Relaxed structures: HfSi5C4Ge2

The amount of N in HfSi5C4Ge2 was varied, by putting it in place of one C atom (site 1 of 4) in cells of 24 and 12 atoms. In each cell the atoms and the lattice relaxed.

HfSi5C4Ge2 (Pmm2), relaxed in PBE (VASP):
{"group": "Pmm2", "cell": {"a": 3.381, "b": 3.393, "c": 15.109}, "sites": [["C", "1a", 0, 0, 0.352], ["C", "1a", 0, 0, 0.6649], ["C", "1d", 0.5, 0.5, 0.5307], ["C", "1d", 0.5, 0.5, 0.7987], ["Ge", "1a", 0, 0, 0.9728], ["Ge", "1d", 0.5, 0.5, 0.1808], ["Hf", "1b", 0, 0.5, 0.4411], ["Si", "1b", 0, 0.5, 0.0759], ["Si", "1b", 0, 0.5, 0.7302], ["Si", "1c", 0.5, 0, 0.2938], ["Si", "1c", 0.5, 0, 0.5944], ["Si", "1c", 0.5, 0, 0.8647]]}

N substituting for C (site 1 of 4) in HfSi5C4Ge2 (Pmm2), 12.5% N, relaxed in PBE (VASP) (doubtful: the cells may differ in a second way, such as a distortion that only some of them made, so their differences needn't come from the stated change):
24
Lattice="-3.3203 3.4084 0 3.3203 3.4084 0 0 -3.4084 -15.2107" pbc="T T T"
Ge 0 0 -14.721
Ge 0 3.408 -14.721
Si 0.036 -1.704 -13.139
Si -0.036 1.704 -13.139
C 1.66 1.704 -12.159
N -1.66 1.704 -12.104
Si -1.66 -0.048 -11.104
Si 1.66 0.048 -11.104
C 0 0 -10.144
C 0 3.408 -10.144
Si 0.004 -1.704 -9.054
Si -0.004 1.704 -9.054
C -1.66 1.704 -8.086
C 1.66 1.704 -8.121
Hf -1.66 3.444 -6.707
Hf 1.66 3.373 -6.707
C 0 0 -5.339
C 0 3.408 -5.339
Si 0.414 1.704 -4.607
Si -0.414 5.113 -4.607
Ge -1.66 1.704 -2.984
Ge 1.66 1.704 -2.411
Si -1.66 3.151 -1.121
Si 1.66 3.666 -1.121

N substituting for C (site 1 of 4) in HfSi5C4Ge2 (Pmm2), 25% N, relaxed in PBE (VASP):
12
Lattice="0 -3.385 0 -3.4529 0 0 0 0 -14.7981" pbc="T T T"
Ge 0 0 -14.321
Si 0 -1.693 -12.71
N -1.726 -1.693 -11.809
Si -1.726 0 -10.834
C 0 0 -9.91
Si 0 -1.693 -8.823
C -1.726 -1.693 -7.924
Hf -1.726 0 -6.548
C 0 0 -5.243
Si 0 -1.693 -4.362
Ge -1.726 -1.693 -2.658
Si -1.726 0 -1.046
